Tetragonal Mn6IrCo from first principles

The starting structure is a calculated one from the Alexandria database (agm005787323).

The geometry is from r2SCAN (VASP, 500 eV cutoff) under symmetry constraints. Values from PBEsol (VASP) and the machine-learned potential MACE-MPA-0 follow a separate relaxation.

Computing times, on virtual CPUs of a shared AMD EPYC server
Method | k-points | One run
r2SCAN (VASP) | 8×8×11 | not given
r2SCAN (GPAW) | 8×8×11 | 6.4 min on 8 CPUs
PBEsol (VASP) | 8×8×11 | not given
OFR2 (VASP) | 8×8×11 | not given
MACE-MPA-0 | n/a | under 1 s on 1 CPU
One run is the wall time to compute the 8-atom cell from scratch, at fixed geometry with those k-points, plus any analysis of its bands, orbitals and charges, which differs between methods.

The properties listed below are for a state with no moment on Co or Mn. The formation energy's elemental references include antiferromagnetic fcc Mn. The density of states is a broadened average over interpolated bands, and can be 20% or more from the value at the Fermi level itself.

The crystal is tetragonal (P4/mmm). Its primitive cell in JSON:
{"lattice_angstrom": [[4.9936, 0.0, 0.0], [0.0, 4.9936, 0.0], [0.0, 0.0, 3.5022]], "species": ["Mn", "Mn", "Mn", "Mn", "Mn", "Mn", "Co", "Ir"], "fractional": [[0.0, 0.5, 0.5], [0.5, 0.0, 0.5], [0.2357, 0.2357, 0.0], [0.7643, 0.7643, 0.0], [0.7643, 0.2357, 0.0], [0.2357, 0.7643, 0.0], [0.0, 0.0, 0.5], [0.5, 0.5, 0.5]]}

At 0 K, MACE-MPA-0 finds it unstable, with imaginary vibration in a supercell of 64 atoms (down to 50i cm⁻¹). In r2SCAN it is unstable against its elements.

Method | Formation energy (eV/atom) | Volume per atom (Å³) | Bulk modulus (GPa) | Density of states at E_F (states/eV per atom)
r2SCAN | 0.383 | 10.92 | n/a | 1.29
PBEsol | −0.058 | 10.80 | n/a | 1.36
MACE-MPA-0 | −0.117 | 11.66 | 120 | n/a

It has no band gap in r2SCAN, and the states at the Fermi level are mainly Mn d.